Relaxed structures: CuInS2

In CuInS2, one Cu atom in 8 was replaced by Mn, Fe or Pt. All runs used one cell of 32 atoms, in which the atoms and the lattice relaxed.

Mn substituting for Cu in CuInS2 (P-4m2), 1 in 8, spin-polarized, relaxed in r2SCAN:
{"group": "I-42m", "cell": {"a": 11.233, "c": 11.008}, "sites": [["Cu", "2b", 0, 0, 0.5], ["Cu", "4c", 0, 0.5, 0], ["Cu", "8i", 0.2489, 0.2489, 0.5025], ["In", "16j", 0.0027, 0.2529, 0.2542], ["Mn", "2a", 0, 0, 0], ["S", "8i", 0.125, 0.125, 0.3913], ["S", "8i", 0.129, 0.129, 0.8834], ["S", "16j", 0.124, 0.3745, 0.1099]]}

Mn substituting for Cu in CuInS2 (P-4m2), 1 in 8, spin-polarized, relaxed in PBEsol:
{"group": "I-42m", "cell": {"a": 11.103, "c": 10.932}, "sites": [["Cu", "2b", 0, 0, 0.5], ["Cu", "4c", 0, 0.5, 0], ["Cu", "8i", 0.2493, 0.2493, 0.5015], ["In", "16j", 0.0014, 0.252, 0.2526], ["Mn", "2a", 0, 0, 0], ["S", "8i", 0.125, 0.125, 0.3924], ["S", "8i", 0.1274, 0.1274, 0.8883], ["S", "16j", 0.1242, 0.3746, 0.1079]]}

Mn substituting for Cu in CuInS2 (P-4m2), 1 in 8, spin-polarized, relaxed in r2SCAN+rVV10:
{"group": "I-42m", "cell": {"a": 11.19, "c": 10.951}, "sites": [["Cu", "2b", 0, 0, 0.5], ["Cu", "4c", 0, 0.5, 0], ["Cu", "8i", 0.249, 0.249, 0.5026], ["In", "16j", 0.0026, 0.2529, 0.2543], ["Mn", "2a", 0, 0, 0], ["S", "8i", 0.125, 0.125, 0.3917], ["S", "8i", 0.1291, 0.1291, 0.8837], ["S", "16j", 0.1239, 0.3744, 0.1095]]}

Fe substituting for Cu in CuInS2 (P-4m2), 1 in 8, spin-polarized, relaxed in r2SCAN:
{"group": "I-42m", "cell": {"a": 11.135, "c": 11.007}, "sites": [["Cu", "2b", 0, 0, 0.5], ["Cu", "4c", 0, 0.5, 0], ["Cu", "8i", 0.25, 0.25, 0.0002], ["Fe", "2a", 0, 0, 0], ["In", "16j", 0.0001, 0.2507, 0.2512], ["S", "8i", 0.1252, 0.1252, 0.8884], ["S", "8i", 0.1253, 0.1253, 0.3895], ["S", "16j", 0.1245, 0.3746, 0.1106]]}

Fe substituting for Cu in CuInS2 (P-4m2), 1 in 8, spin-polarized, relaxed in PBEsol:
{"group": "I-42m", "cell": {"a": 11.039, "c": 10.934}, "sites": [["Cu", "2b", 0, 0, 0.5], ["Cu", "4c", 0, 0.5, 0], ["Cu", "8i", 0.2491, 0.2491, 0.9998], ["Fe", "2a", 0, 0, 0], ["In", "16j", 0.0001, 0.2505, 0.7491], ["S", "8i", 0.1233, 0.1233, 0.8922], ["S", "8i", 0.1256, 0.1256, 0.3917], ["S", "16j", 0.1246, 0.3745, 0.1085]]}

Fe substituting for Cu in CuInS2 (P-4m2), 1 in 8, spin-polarized, relaxed in r2SCAN+rVV10:
{"group": "I-42m", "cell": {"a": 11.09, "c": 10.954}, "sites": [["Cu", "2b", 0, 0, 0.5], ["Cu", "4c", 0, 0.5, 0], ["Cu", "8i", 0.2499, 0.2499, 0.0001], ["Fe", "2a", 0, 0, 0], ["In", "16j", 0, 0.2507, 0.2512], ["S", "8i", 0.1252, 0.1252, 0.8887], ["S", "8i", 0.1253, 0.1253, 0.3899], ["S", "16j", 0.1245, 0.3745, 0.1102]]}

Pt substituting for Cu in CuInS2 (P-4m2), 1 in 8, relaxed in r2SCAN:
32
Lattice="-7.9066 0 5.6903 -0.0961 -7.8498 5.5501 7.7144 0 5.4098" pbc="T T T"
In -1.894 -1.98 2.805
S 1.889 -3.915 4.293
S -2.125 -0.002 4.325
S 1.728 -0.002 4.275
S 5.094 -0.002 4.254
S -2.016 -3.923 4.353
S -5.916 -0.002 4.391
Cu -0.054 -3.954 5.565
Cu -3.946 -3.876 5.628
Cu -0.188 -0.002 5.564
Cu -3.986 -0.002 5.748
Cu 3.459 -0.002 5.8
S -0.086 -1.988 6.728
S -0.088 -5.907 6.777
S 3.779 -2.035 6.77
S -3.906 -1.974 6.926
In 1.898 -5.898 8.271
In 1.831 -1.992 8.301
In -5.98 -5.862 8.441
In -1.99 -5.874 8.355
In -5.912 -1.955 8.411
In -1.854 -1.851 8.511
S 1.793 -3.939 9.843
S -2.112 -3.931 9.903
Pt -0.536 -0.002 10.113
Cu -0.15 -3.9 11.115
Cu -4.042 -3.978 11.178
S -0.182 -5.866 12.278
S 3.683 -5.818 12.32
S -0.184 -1.947 12.327
S -4.002 -5.88 12.476
In -1.95 -6.003 14.061

Pt substituting for Cu in CuInS2 (P-4m2), 1 in 8, relaxed in PBEsol:
32
Lattice="-7.8668 0 5.6133 -0.1027 -7.7999 5.4651 7.6613 0 5.3168" pbc="T T T"
In -1.879 -1.96 2.741
S 1.858 -3.876 4.24
S 1.692 -0.002 4.204
S 5.054 -0.002 4.213
S -2.011 -3.879 4.31
S -2.127 -0.002 4.272
S -5.888 -0.002 4.38
Cu -0.06 -3.924 5.496
Cu -3.936 -3.846 5.535
Cu -0.2 -0.002 5.471
Cu -3.962 -0.002 5.667
Cu 3.396 -0.002 5.705
S -0.106 -5.917 6.581
S -0.093 -1.964 6.616
S 3.742 -2.025 6.626
S -3.869 -1.962 6.809
In 1.875 -5.862 8.108
In -1.982 -5.844 8.206
In 1.821 -1.975 8.183
In -5.943 -5.829 8.331
In -5.889 -1.941 8.256
In -1.829 -1.84 8.418
S 1.755 -3.928 9.705
S -2.113 -3.924 9.775
Pt -0.537 -0.002 10.114
Cu -4.039 -3.958 11
Cu -0.163 -3.88 10.961
S -0.208 -1.887 12.046
S -0.196 -5.84 12.081
S 3.639 -5.779 12.091
S -3.971 -5.842 12.274
In -1.932 -5.963 13.883

Pt substituting for Cu in CuInS2 (P-4m2), 1 in 8, relaxed in r2SCAN+rVV10:
32
Lattice="-7.8831 0 5.6602 -0.1042 -7.8155 5.5091 7.6748 0 5.3581" pbc="T T T"
In -1.879 -1.967 2.775
S 1.695 -0.002 4.237
S 5.041 -0.002 4.227
S -2.014 -3.899 4.322
S 1.868 -3.89 4.259
S -2.136 -0.002 4.292
S -5.905 -0.002 4.388
Cu -0.06 -3.94 5.532
Cu -0.209 -0.002 5.526
Cu -3.936 -3.855 5.582
Cu -3.98 -0.002 5.714
Cu 3.408 -0.002 5.766
S -0.095 -5.909 6.693
S -0.094 -1.978 6.679
S 3.753 -2.032 6.706
S -3.887 -1.966 6.878
In 1.888 -5.877 8.195
In 1.821 -1.982 8.242
In -1.983 -5.853 8.284
In -5.891 -1.942 8.346
In -5.958 -5.838 8.393
In -1.846 -1.839 8.465
S -2.118 -3.921 9.831
S 1.764 -3.929 9.768
Pt -0.563 -0.002 10.092
Cu -0.164 -3.88 11.041
Cu -4.04 -3.965 11.092
S -0.198 -5.841 12.188
S 3.649 -5.787 12.215
S -0.199 -1.911 12.202
S -3.991 -5.853 12.387
In -1.95 -5.981 13.975
